Computed properties of NbMo2TiN4 (P2/m)

NbMo2TiN4 was modelled from NbMo2CrN4 (P2/m; itself made from MoN by substitution) by replacing Cr by Ti.

PBEsol: plane-wave DFT (Quantum ESPRESSO), gave the structure
SevenNet-l3i5: machine-learned potential, relaxed for itself

Computing times, on virtual CPUs of a shared Intel Xeon server
Method | k-points | One run
PBEsol (Quantum ESPRESSO) | 7×12×6 | 98 s on 8 CPUs
r2SCAN (VASP) | 7×12×6 | not given
SevenNet-l3i5 | n/a | under 1 s on 1 CPU
One run is the wall time to compute the 8-atom cell from scratch, at fixed geometry with those k-points, plus any analysis of its bands, orbitals and charges, which differs between methods.

The density of states is a broadened average over interpolated bands, and can be 20% or more from the value at the Fermi level itself.

The crystal is monoclinic (P2/m). Its primitive cell in POSCAR format:
NbMo2TiN4
1.0
4.9305 0 0.0012
0 2.8451 0
0.0001 0 5.6354
N Ti Nb Mo
4 1 1 2
Direct
0.1705 0.5 0.2507
0.3371 0 0.7533
0.6629 0 0.2467
0.8295 0.5 0.7493
0.5 0.5 0
0 0 0
0 0 0.5
0.5 0.5 0.5

At 0 K, SevenNet-l3i5 finds it unstable, with imaginary vibration at the zone centre (down to 158i cm⁻¹).

Property | PBEsol | SevenNet-l3i5
Formation energy (eV/atom) | −1.068 | −0.734
Volume per atom (Å³) | 9.88 | 10.58
Bulk modulus (GPa) | n/a | 264
Density of states at E_F (states/eV per atom) | 0.32 | n/a

It has no band gap in PBEsol, and the states at the Fermi level are mainly Mo d and Ti d.